Relaxed structures: CaTiO3

A uniaxial stress strained CaTiO3 along [110]. Positive strain is tensile. Indices refer to the conventional cell of the ordered crystal (I4/mcm). The atoms and the rest of the lattice relaxed, so that the only stress is the imposed one.

CaTiO3 (I4/mcm), -1% uniaxial strain along [110], relaxed in r2SCAN (VASP):
{"group": "Fmmm", "cell": {"a": 7.522, "b": 7.606, "c": 7.816}, "sites": [["Ca", "8i", 0, 0, 0.2495], ["O", "8f", 0.25, 0.25, 0.25], ["O", "8g", 0.1913, 0, 0.5], ["O", "8h", 0, 0.1905, 0], ["Ti", "8e", 0.25, 0.25, 0]]}

CaTiO3 (I4/mcm), -1% uniaxial strain along [110], relaxed in PBE (VASP):
{"group": "Fmmm", "cell": {"a": 7.579, "b": 7.664, "c": 7.857}, "sites": [["Ca", "8i", 0, 0, 0.2496], ["O", "8f", 0.25, 0.25, 0.25], ["O", "8g", 0.1907, 0, 0.5], ["O", "8h", 0, 0.19, 0], ["Ti", "8e", 0.25, 0.25, 0]]}

CaTiO3 (I4/mcm), -2% uniaxial strain along [110], relaxed in r2SCAN (VASP):
{"group": "Fmmm", "cell": {"a": 7.446, "b": 7.615, "c": 7.839}, "sites": [["Ca", "8i", 0, 0, 0.2491], ["O", "8f", 0.25, 0.25, 0.25], ["O", "8g", 0.1904, 0, 0.5], ["O", "8h", 0, 0.1887, 0], ["Ti", "8e", 0.25, 0.25, 0]]}

CaTiO3 (I4/mcm), -2% uniaxial strain along [110], relaxed in PBE (VASP):
{"group": "Fmmm", "cell": {"a": 7.502, "b": 7.672, "c": 7.879}, "sites": [["Ca", "8i", 0, 0, 0.2493], ["O", "8f", 0.25, 0.25, 0.25], ["O", "8g", 0.1899, 0, 0.5], ["O", "8h", 0, 0.1884, 0], ["Ti", "8e", 0.25, 0.25, 0]]}

CaTiO3 (I4/mcm), -3% uniaxial strain along [110], relaxed in r2SCAN (VASP):
{"group": "Fmmm", "cell": {"a": 7.37, "b": 7.623, "c": 7.861}, "sites": [["Ca", "8i", 0, 0, 0.2487], ["O", "8f", 0.25, 0.25, 0.25], ["O", "8g", 0.1896, 0, 0.5], ["O", "8h", 0, 0.1869, 0], ["Ti", "8e", 0.25, 0.25, 0]]}

CaTiO3 (I4/mcm), -3% uniaxial strain along [110], relaxed in PBE (VASP):
{"group": "Fmmm", "cell": {"a": 7.426, "b": 7.681, "c": 7.902}, "sites": [["Ca", "8i", 0, 0, 0.2489], ["O", "8f", 0.25, 0.25, 0.25], ["O", "8g", 0.1891, 0, 0.5], ["O", "8h", 0, 0.1866, 0], ["Ti", "8e", 0.25, 0.25, 0]]}

CaTiO3 (I4/mcm), -3% uniaxial strain along [110], other dimensions held, relaxed in r2SCAN (VASP):
{"group": "Fmmm", "cell": {"a": 7.37, "b": 7.598, "c": 7.794}, "sites": [["Ca", "8i", 0, 0, 0.2488], ["O", "8f", 0.25, 0.25, 0.25], ["O", "8g", 0.1895, 0, 0.5], ["O", "8h", 0, 0.1869, 0], ["Ti", "8e", 0.25, 0.25, 0]]}

CaTiO3 (I4/mcm), -3% uniaxial strain along [110], other dimensions held, relaxed in PBE (VASP):
{"group": "Fmmm", "cell": {"a": 7.426, "b": 7.655, "c": 7.834}, "sites": [["Ca", "8i", 0, 0, 0.249], ["O", "8f", 0.25, 0.25, 0.25], ["O", "8g", 0.189, 0, 0.5], ["O", "8h", 0, 0.1866, 0], ["Ti", "8e", 0.25, 0.25, 0]]}
